Relaxed structures: MnPtSb

In MnPtSb, every Pt atom was replaced by Ni or Au. Each began in the structure of MnPtSb, and the atoms and the lattice relaxed within its symmetry.

MnAuSb (F-43m), held on the lattice of MnPtSb, spin-polarized, relaxed in PBEsol (VASP):
{"group": "F-43m", "cell": {"a": 6.141}, "sites": [["Au", "4d", 0.25, 0.25, 0.75], ["Mn", "4b", 0, 0, 0.5], ["Sb", "4a", 0, 0, 0]]}
